Relaxed structures: MgCd2Zn3Te6

In MgCd2Zn3Te6, every Te atom was replaced by S or Se. Each began in the structure of MgCd2Zn3Te6, and the atoms and the lattice relaxed within its symmetry.

MgCd2Zn3Te6 (Cm), relaxed in HSE06:
{"group": "Cm", "cell": {"a": 14.937, "b": 4.476, "c": 12.668, "beta": 115.5}, "sites": [["Cd", "2a", 0.0011, 0, 0.9978], ["Cd", "2a", 0.1687, 0.5, 0.3344], ["Mg", "2a", 0.3347, 0, 0.6672], ["Te", "2a", 0.0036, 0.5, 0.624], ["Te", "2a", 0.1617, 0, 0.4638], ["Te", "2a", 0.1728, 0, 0.9563], ["Te", "2a", 0.3259, 0.5, 0.7893], ["Te", "2a", 0.3392, 0.5, 0.2904], ["Te", "2a", 0.4936, 0, 0.1266], ["Zn", "2a", 0.1663, 0.5, 0.8324], ["Zn", "2a", 0.333, 0, 0.1668], ["Zn", "2a", 0.4995, 0.5, 0.5009]]}

MgCd2Zn3Te6 (Cm), relaxed in r2SCAN+D3(BJ)-ATM:
{"group": "Cm", "cell": {"a": 14.85, "b": 4.439, "c": 12.57, "beta": 115.6}, "sites": [["Cd", "2a", 0.0016, 0, 0.9977], ["Cd", "2a", 0.1691, 0.5, 0.3342], ["Mg", "2a", 0.335, 0, 0.6673], ["Te", "2a", 0.0038, 0.5, 0.6239], ["Te", "2a", 0.1611, 0, 0.464], ["Te", "2a", 0.1732, 0, 0.9563], ["Te", "2a", 0.3252, 0.5, 0.7894], ["Te", "2a", 0.3396, 0.5, 0.2903], ["Te", "2a", 0.4929, 0, 0.1268], ["Zn", "2a", 0.1662, 0.5, 0.8324], ["Zn", "2a", 0.3329, 0, 0.1669], ["Zn", "2a", 0.4994, 0.5, 0.5009]]}

MgCd2Zn3S6 (Cm), relaxed in PBEsol:
{"group": "Cm", "cell": {"a": 13.141, "b": 3.922, "c": 11.105, "beta": 115.65}, "sites": [["Cd", "2a", 0.0017, 0, 0.9957], ["Cd", "2a", 0.1698, 0.5, 0.3358], ["Mg", "2a", 0.3345, 0, 0.6673], ["S", "2a", 0.0028, 0.5, 0.6245], ["S", "2a", 0.1604, 0, 0.4677], ["S", "2a", 0.1753, 0, 0.9552], ["S", "2a", 0.3235, 0.5, 0.7863], ["S", "2a", 0.341, 0.5, 0.2902], ["S", "2a", 0.4919, 0, 0.1272], ["Zn", "2a", 0.1667, 0.5, 0.8311], ["Zn", "2a", 0.3334, 0, 0.1668], ["Zn", "2a", 0.499, 0.5, 0.5021]]}

MgCd2Zn3S6 (Cm), relaxed in r2SCAN:
{"group": "Cm", "cell": {"a": 13.22, "b": 3.947, "c": 11.187, "beta": 115.62}, "sites": [["Cd", "2a", 0.0018, 0, 0.9953], ["Cd", "2a", 0.1696, 0.5, 0.3362], ["Mg", "2a", 0.3338, 0, 0.6673], ["S", "2a", 0.0017, 0.5, 0.6249], ["S", "2a", 0.1606, 0, 0.4689], ["S", "2a", 0.1759, 0, 0.9549], ["S", "2a", 0.3236, 0.5, 0.7852], ["S", "2a", 0.3412, 0.5, 0.2903], ["S", "2a", 0.4919, 0, 0.1271], ["Zn", "2a", 0.1671, 0.5, 0.8304], ["Zn", "2a", 0.3337, 0, 0.1668], ["Zn", "2a", 0.499, 0.5, 0.5026]]}

MgCd2Zn3Se6 (Cm), relaxed in PBEsol:
{"group": "Cm", "cell": {"a": 13.774, "b": 4.117, "c": 11.648, "beta": 115.61}, "sites": [["Cd", "2a", 0.3305, 0, 0.6647], ["Cd", "2a", 0.4986, 0.5, 0.0036], ["Mg", "2a", 0.165, 0.5, 0.3325], ["Se", "2a", 0.0077, 0.5, 0.873], ["Se", "2a", 0.1595, 0, 0.7097], ["Se", "2a", 0.1759, 0, 0.2125], ["Se", "2a", 0.3256, 0.5, 0.0444], ["Se", "2a", 0.3392, 0.5, 0.5337], ["Se", "2a", 0.4966, 0, 0.3759], ["Zn", "2a", 0.0008, 0, 0.4984], ["Zn", "2a", 0.167, 0.5, 0.8331], ["Zn", "2a", 0.3336, 0, 0.1683]]}

MgCd2Zn3Se6 (Cm), relaxed in r2SCAN:
{"group": "Cm", "cell": {"a": 13.85, "b": 4.141, "c": 11.727, "beta": 115.58}, "sites": [["Cd", "2a", 0.0015, 0, 0.996], ["Cd", "2a", 0.1694, 0.5, 0.3355], ["Mg", "2a", 0.3342, 0, 0.6675], ["Se", "2a", 0.0023, 0.5, 0.6246], ["Se", "2a", 0.1611, 0, 0.4674], ["Se", "2a", 0.1749, 0, 0.9553], ["Se", "2a", 0.3243, 0.5, 0.7864], ["Se", "2a", 0.3407, 0.5, 0.2904], ["Se", "2a", 0.4923, 0, 0.1269], ["Zn", "2a", 0.1668, 0.5, 0.831], ["Zn", "2a", 0.3333, 0, 0.1669], ["Zn", "2a", 0.4992, 0.5, 0.5021]]}

MgCd2Zn3Se6 (Cm), relaxed in r2SCAN+D3(BJ)-ATM:
{"group": "Cm", "cell": {"a": 13.798, "b": 4.123, "c": 11.677, "beta": 115.6}, "sites": [["Cd", "2a", 0.3304, 0, 0.6644], ["Cd", "2a", 0.4983, 0.5, 0.0041], ["Mg", "2a", 0.1657, 0.5, 0.3325], ["Se", "2a", 0.0077, 0.5, 0.873], ["Se", "2a", 0.1593, 0, 0.7096], ["Se", "2a", 0.1759, 0, 0.2138], ["Se", "2a", 0.3249, 0.5, 0.0447], ["Se", "2a", 0.339, 0.5, 0.5325], ["Se", "2a", 0.4978, 0, 0.3754], ["Zn", "2a", 0.0009, 0, 0.4978], ["Zn", "2a", 0.1668, 0.5, 0.8331], ["Zn", "2a", 0.3333, 0, 0.169]]}
